Computed properties of BaSrMg5Au5 (Pmmm)

BaSrMg5Au5 was modelled from Sr2Mg5Ag5 (Pmmm) by replacing 50% of the Sr by Ba in an ordered pattern, then replacing Ag by Au.

The geometry is from r2SCAN (VASP, 520 eV cutoff) under symmetry constraints. Values from PBEsol (VASP) and the machine-learned potential PET-OMat-S follow a separate relaxation.

Computing times, on virtual CPUs of a shared Intel Xeon server
Method | k-points | One run
r2SCAN (VASP) | 7×6×3 | not given
r2SCAN (GPAW) | 7×6×3 | 4 min on 8 CPUs
PBEsol (VASP) | 7×6×3 | not given
PET-OMat-S | n/a | 1 s on 1 CPU
One run is the wall time to compute the 12-atom cell from scratch, at fixed geometry with those k-points, plus any analysis of its bands, orbitals and charges, which differs between methods.

The density of states is a broadened average over interpolated bands, and can be 20% or more from the value at the Fermi level itself.

Property | r2SCAN | PBEsol | PET-OMat-S
Formation energy (eV/atom) | −0.575 | −0.539 | −0.572
Volume per atom (Å³) | 23.03 | 22.48 | 23.75
Bulk modulus (GPa) | n/a | n/a | 54
Density of states within 0.4 eV of E_F (states/eV per atom) | 0.43 | 0.45 | n/a

It has no band gap in r2SCAN.

At 0 K, PET-OMat-S finds no imaginary vibration in a supercell of 48 atoms.

{"space_group": "Pmmm (No. 47)", "abc_angstrom": [4.468, 5.994, 10.322], "angles": [90, 90, 90], "sites": [["Mg", "1d", 0.5, 0, 0.5], ["Mg", "4v", 0.5, 0.2551, 0.2454], ["Ba", "1a", 0, 0, 0], ["Sr", "1g", 0, 0.5, 0.5], ["Au", "1f", 0.5, 0.5, 0], ["Au", "2q", 0, 0, 0.3346], ["Au", "2r", 0, 0.5, 0.1795]]}